Relaxed structures: K2NaLiZn2Se4

In K2NaLiZn2Se4, every K atom was replaced by Rb, Ag or Cs. Each began in the structure of K2NaLiZn2Se4, and the atoms and the lattice relaxed within its symmetry.

K2NaLiZn2Se4 (C222), relaxed in HSE06 (our DFT code):
{"group": "C222", "cell": {"a": 5.982, "b": 13.972, "c": 5.983}, "sites": [["K", "4k", 0.25, 0.25, 0.7523], ["Li", "2a", 0, 0, 0], ["Na", "2c", 0, 0.5, 0.5], ["Se", "8l", 0.237, 0.1055, 0.2372], ["Zn", "2b", 0, 0.5, 0], ["Zn", "2d", 0, 0, 0.5]]}

K2NaLiZn2Se4 (C222), relaxed in WC (GPAW):
{"group": "C222", "cell": {"a": 5.912, "b": 13.671, "c": 5.911}, "sites": [["K", "4k", 0.25, 0.25, 0.7501], ["Li", "2a", 0, 0, 0], ["Na", "2c", 0, 0.5, 0.5], ["Se", "8l", 0.2372, 0.1089, 0.2373], ["Zn", "2b", 0, 0.5, 0], ["Zn", "2d", 0, 0, 0.5]]}

K2NaLiZn2Se4 (C222), relaxed in vdW-DF2 (VASP):
{"group": "C222", "cell": {"a": 6.124, "b": 14.218, "c": 6.122}, "sites": [["K", "4k", 0.25, 0.25, 0.75], ["Li", "2a", 0, 0, 0], ["Na", "2c", 0, 0.5, 0.5], ["Se", "8l", 0.2378, 0.109, 0.238], ["Zn", "2b", 0, 0.5, 0], ["Zn", "2d", 0, 0, 0.5]]}

K2NaLiZn2Se4 (C222), relaxed in r2SCAN+SOC (our DFT code):
{"group": "C222", "cell": {"a": 5.948, "b": 13.871, "c": 5.948}, "sites": [["K", "4k", 0.25, 0.25, 0.751], ["Li", "2a", 0, 0, 0], ["Na", "2c", 0, 0.5, 0.5], ["Se", "8l", 0.2374, 0.1065, 0.2376], ["Zn", "2b", 0, 0.5, 0], ["Zn", "2d", 0, 0, 0.5]]}

K2NaLiZn2Se4 (C222), relaxed in LC-ωPBE (our DFT code):
{"group": "C222", "cell": {"a": 5.9, "b": 13.837, "c": 5.9}, "sites": [["K", "4k", 0.25, 0.25, 0.7515], ["Li", "2a", 0, 0, 0], ["Na", "2c", 0, 0.5, 0.5], ["Se", "8l", 0.2373, 0.1046, 0.2374], ["Zn", "2b", 0, 0.5, 0], ["Zn", "2d", 0, 0, 0.5]]}

Rb2NaLiZn2Se4 (C222), relaxed in PBEsol (our DFT code):
{"group": "C222", "cell": {"a": 5.966, "b": 13.978, "c": 5.964}, "sites": [["Li", "2a", 0, 0, 0], ["Na", "2c", 0, 0.5, 0.5], ["Rb", "4k", 0.25, 0.25, 0.7484], ["Se", "8l", 0.2368, 0.1046, 0.2368], ["Zn", "2b", 0, 0.5, 0], ["Zn", "2d", 0, 0, 0.5]]}

Rb2NaLiZn2Se4 (C222), relaxed in r2SCAN (our DFT code):
{"group": "C222", "cell": {"a": 6.015, "b": 14.193, "c": 6.013}, "sites": [["Li", "2a", 0, 0, 0], ["Na", "2c", 0, 0.5, 0.5], ["Rb", "4k", 0.25, 0.25, 0.7486], ["Se", "8l", 0.2375, 0.1025, 0.2375], ["Zn", "2b", 0, 0.5, 0], ["Zn", "2d", 0, 0, 0.5]]}

Rb2NaLiZn2Se4 (C222), relaxed in vdW-DF2 (VASP):
{"group": "C222", "cell": {"a": 6.2, "b": 14.546, "c": 6.196}, "sites": [["Li", "2a", 0, 0, 0], ["Na", "2c", 0, 0.5, 0.5], ["Rb", "4k", 0.25, 0.25, 0.7483], ["Se", "8l", 0.2379, 0.1048, 0.2379], ["Zn", "2b", 0, 0.5, 0], ["Zn", "2d", 0, 0, 0.5]]}

Ag2NaLiZn2Se4 (C222), unstable to distortion according to a learned potential, relaxed in PBEsol (our DFT code):
{"group": "C222", "cell": {"a": 6.235, "b": 14.807, "c": 6.239}, "sites": [["Ag", "4k", 0.25, 0.25, 0.2572], ["Li", "2c", 0, 0.5, 0.5], ["Na", "2a", 0, 0, 0], ["Se", "8l", 0.2329, 0.4138, 0.2668], ["Zn", "2b", 0, 0.5, 0], ["Zn", "2d", 0, 0, 0.5]]}

Ag2NaLiZn2Se4 (C222), unstable to distortion according to a learned potential, relaxed in r2SCAN (our DFT code):
{"group": "C222", "cell": {"a": 6.241, "b": 14.99, "c": 6.245}, "sites": [["Ag", "4k", 0.25, 0.25, 0.2418], ["Li", "2a", 0, 0, 0], ["Na", "2c", 0, 0.5, 0.5], ["Se", "8l", 0.2341, 0.0862, 0.2343], ["Zn", "2b", 0, 0.5, 0], ["Zn", "2d", 0, 0, 0.5]]}

Ag2NaLiZn2Se4 (C222), unstable to distortion according to a learned potential, relaxed in vdW-DF2 (VASP):
{"group": "C222", "cell": {"a": 6.476, "b": 15.496, "c": 6.479}, "sites": [["Ag", "4k", 0.25, 0.25, 0.2446], ["Li", "2a", 0, 0, 0], ["Na", "2c", 0, 0.5, 0.5], ["Se", "8l", 0.2336, 0.0856, 0.234], ["Zn", "2b", 0, 0.5, 0], ["Zn", "2d", 0, 0, 0.5]]}

Ag2NaLiZn2Se4 (C222), unstable to distortion according to a learned potential, relaxed in optB88-vdW (CP2K):
{"group": "C222", "cell": {"a": 6.296, "b": 15.311, "c": 6.295}, "sites": [["Ag", "4k", 0.25, 0.25, 0.2441], ["Li", "2a", 0, 0, 0], ["Na", "2c", 0, 0.5, 0.5], ["Se", "8l", 0.2328, 0.0863, 0.2331], ["Zn", "2b", 0, 0.5, 0], ["Zn", "2d", 0, 0, 0.5]]}

Cs2NaLiZn2Se4 (C222), relaxed in PBEsol (our DFT code):
{"group": "C222", "cell": {"a": 6.035, "b": 14.395, "c": 6.033}, "sites": [["Cs", "4k", 0.25, 0.25, 0.7473], ["Li", "2a", 0, 0, 0], ["Na", "2c", 0, 0.5, 0.5], ["Se", "8l", 0.2368, 0.0997, 0.2365], ["Zn", "2b", 0, 0.5, 0], ["Zn", "2d", 0, 0, 0.5]]}

Cs2NaLiZn2Se4 (C222), relaxed in r2SCAN (our DFT code):
{"group": "C222", "cell": {"a": 6.095, "b": 14.688, "c": 6.093}, "sites": [["Cs", "4k", 0.25, 0.25, 0.7478], ["Li", "2a", 0, 0, 0], ["Na", "2c", 0, 0.5, 0.5], ["Se", "8l", 0.2376, 0.097, 0.2374], ["Zn", "2b", 0, 0.5, 0], ["Zn", "2d", 0, 0, 0.5]]}

Cs2NaLiZn2Se4 (C222), relaxed in WC (GPAW):
{"group": "C222", "cell": {"a": 6.044, "b": 14.377, "c": 6.042}, "sites": [["Cs", "4k", 0.25, 0.25, 0.7473], ["Li", "2a", 0, 0, 0], ["Na", "2c", 0, 0.5, 0.5], ["Se", "8l", 0.2373, 0.1002, 0.237], ["Zn", "2b", 0, 0.5, 0], ["Zn", "2d", 0, 0, 0.5]]}

Cs2NaLiZn2Se4 (C222), relaxed in vdW-DF2 (VASP):
{"group": "C222", "cell": {"a": 6.294, "b": 15.078, "c": 6.291}, "sites": [["Cs", "4k", 0.25, 0.25, 0.7471], ["Li", "2a", 0, 0, 0], ["Na", "2c", 0, 0.5, 0.5], ["Se", "8l", 0.238, 0.099, 0.2377], ["Zn", "2b", 0, 0.5, 0], ["Zn", "2d", 0, 0, 0.5]]}

Cs2NaLiZn2Se4 (C222), relaxed in r2SCAN+SOC (our DFT code):
{"group": "C222", "cell": {"a": 6.095, "b": 14.686, "c": 6.094}, "sites": [["Cs", "4k", 0.25, 0.25, 0.7478], ["Li", "2a", 0, 0, 0], ["Na", "2c", 0, 0.5, 0.5], ["Se", "8l", 0.2376, 0.0971, 0.2374], ["Zn", "2b", 0, 0.5, 0], ["Zn", "2d", 0, 0, 0.5]]}

Cs2NaLiZn2Se4 (C222), relaxed in LC-ωPBE (our DFT code):
{"group": "C222", "cell": {"a": 6.031, "b": 14.581, "c": 6.029}, "sites": [["Cs", "4k", 0.25, 0.25, 0.7485], ["Li", "2a", 0, 0, 0], ["Na", "2c", 0, 0.5, 0.5], ["Se", "8l", 0.2374, 0.0961, 0.2373], ["Zn", "2b", 0, 0.5, 0], ["Zn", "2d", 0, 0, 0.5]]}

Ag2NaLiZn2Se4 (C222), held on the lattice of K2NaLiZn2Se4, relaxed in HSE06 (our DFT code):
{"group": "C222", "cell": {"a": 5.983, "b": 13.969, "c": 5.984}, "sites": [["Ag", "4k", 0.25, 0.25, 0.0111], ["Li", "2a", 0, 0, 0], ["Na", "2c", 0, 0.5, 0.5], ["Se", "8l", 0.2393, 0.0982, 0.238], ["Zn", "2b", 0, 0.5, 0], ["Zn", "2d", 0, 0, 0.5]]}

Ag2NaLiZn2Se4 (C222), held on the lattice of K2NaLiZn2Se4, relaxed in PBEsol (our DFT code):
{"group": "C222", "cell": {"a": 5.905, "b": 13.681, "c": 5.904}, "sites": [["Ag", "4k", 0.25, 0.25, 0.9785], ["Li", "2a", 0, 0, 0], ["Na", "2c", 0, 0.5, 0.5], ["Se", "8l", 0.24, 0.1037, 0.2386], ["Zn", "2b", 0, 0.5, 0], ["Zn", "2d", 0, 0, 0.5]]}

Ag2NaLiZn2Se4 (C222), held on the lattice of K2NaLiZn2Se4, relaxed in r2SCAN (our DFT code):
{"group": "C222", "cell": {"a": 5.947, "b": 13.873, "c": 5.947}, "sites": [["Ag", "4k", 0.25, 0.25, 0.9805], ["Li", "2a", 0, 0, 0], ["Na", "2c", 0, 0.5, 0.5], ["Se", "8l", 0.2401, 0.102, 0.2386], ["Zn", "2b", 0, 0.5, 0], ["Zn", "2d", 0, 0, 0.5]]}

Ag2NaLiZn2Se4 (C222), held on the lattice of K2NaLiZn2Se4, relaxed in vdW-DF2 (VASP):
{"group": "C222", "cell": {"a": 6.124, "b": 14.218, "c": 6.122}, "sites": [["Ag", "4k", 0.25, 0.25, 0.959], ["Li", "2a", 0, 0, 0], ["Na", "2c", 0, 0.5, 0.5], ["Se", "8l", 0.2412, 0.1044, 0.2395], ["Zn", "2b", 0, 0.5, 0], ["Zn", "2d", 0, 0, 0.5]]}
